Computed properties of PbSiCSn (P3m1)

PbSiCSn was derived from GeSiCSn (P3m1; itself made from SiC by substitution) by replacing Ge by Pb.

PBE: plane-wave DFT, gave the structure
PET-MAD-S 1.6: machine-learned potential, relaxed for itself
r2SCAN: meta-GGA DFT, relaxed for itself

Computing times, on virtual CPUs of a shared Intel Xeon (Granite Rapids) server
Method | k-points | One run
PBE | 12×12×3 | 2.4 min on 1 CPU
r2SCAN | 12×12×3 | 64 s on 1 CPU
PET-MAD-S 1.6 | n/a | under 1 s on 1 CPU
One run is the wall time to compute the 8-atom cell from scratch, at fixed geometry with those k-points, plus any analysis of its bands, orbitals and charges, which differs between methods.

A machine-learned potential finds that this structure, once disturbed, distorts and gains at least 206 meV per atom. The density of states is a broadened average over interpolated bands, and can be 20% or more from the value at the Fermi level itself. The formation energy's elemental references include diamond-cubic C.

The crystal is trigonal (P3m1). Its primitive cell in JSON:
{"lattice_angstrom": [[3.9634, 0.0, 0.0], [-1.9817, 3.4324, 0.0], [0.0, 0.0, 13.5427]], "species": ["C", "C", "Si", "Si", "Pb", "Pb", "Sn", "Sn"], "fractional": [[0.0, 0.0, 0.7805], [0.3333, 0.6667, 0.9935], [0.6667, 0.3333, 0.4232], [0.3333, 0.6667, 0.1315], [0.6667, 0.3333, 0.2261], [0.3333, 0.6667, 0.5154], [0.0, 0.0, 0.9454], [0.3333, 0.6667, 0.7365]]}

At 0 K, PET-MAD-S 1.6 finds no imaginary vibration in a supercell of 32 atoms. In PBE it is unstable against its elements.

Property | PBE | PET-MAD-S 1.6 | r2SCAN
Formation energy (eV/atom) | 0.785 | 0.774 | 0.762
Volume per atom (Å³) | 23.03 | 22.35 | 22.33
Bulk modulus (GPa) | n/a | 56 | n/a
Density of states at E_F (states/eV per atom) | 0.32 | n/a | 0.26

It has no band gap in PBE.